EuAuAl (Pnma)

The starting structure is Materials Project mp-1103193.

Method
VASP relaxed the atoms and the lattice in PBE+U, with PBE PAW potentials (Al, Eu, Au), a 520 eV cutoff, Gaussian smearing of 0.1 eV, U = 6 eV on Eu f and 4×6×4 k-points along the computed cell's own vectors. The spins are collinear and spin–orbit coupling is left out, so no moment has an orbital part. An atom's moment is the part within a sphere round it, so the atoms' moments needn't add up to the cell's. In a test, a search of spin orders like the one below ended with antiparallel spins for three in four known antiferromagnets, and with parallel ones for seven in eight ferromagnets.

Computing times, on virtual CPUs of a shared Intel Xeon server
Method | k-points | Work | Runs | Total CPU time
PBE+U (VASP) | 4×6×4 | 1 cell of 12 atoms, relaxed | 6 | 31 h
A total includes any relaxation, mostly from another method's geometry, and further runs for band edges, spin states, other properties or references, whose cells and meshes can differ.

The PBE+U formation energy is against the pure elements, each relaxed by the same method, and has no fitted corrections. In a test on known compounds, such values lay typically 0.05 eV per atom from measured enthalpies, and over 0.18 in one case of ten. It doesn't show whether the crystal is stable against other compounds.

Structure
The crystal is orthorhombic, Pnma (No. 62), with a = 7.606 Å, b = 4.692 Å, c = 7.856 Å. These and the sites are of the conventional cell, and the computed one has 12 atoms.

Element | Site | Position | Spin moment in PBE+U (μB)
Al | 4c | 0.1535, 3/4, 0.4290 | 0.00
Eu | 4c | 0.4840, 1/4, 0.3200 | 6.74
Au | 4c | 0.1996, 1/4, 0.6108 | −0.01

Results
Net spin moment of the 12-atom cell: PBE+U gives 28.67 μB
Formation energy: PBE+U gives −0.640 eV/atom
Volume: PBE+U gives 23.36 Å³ per atom

In PBE+U the state given has parallel spins, and no gap or one of under 0.1 eV. Its spins started with sizes of 7 μB on Eu. The crystal was first relaxed from a start with parallel spins, and two other patterns of signs were then tried at that geometry. The first state is the one given. The nearest other had antiparallel spins that cancel, and lay 3 meV per atom of Eu above it. So small a difference leaves the true order open. The relaxation kept the symmetry of the atoms and their starting spins. Any distortions of under 0.02 Å were then averaged out.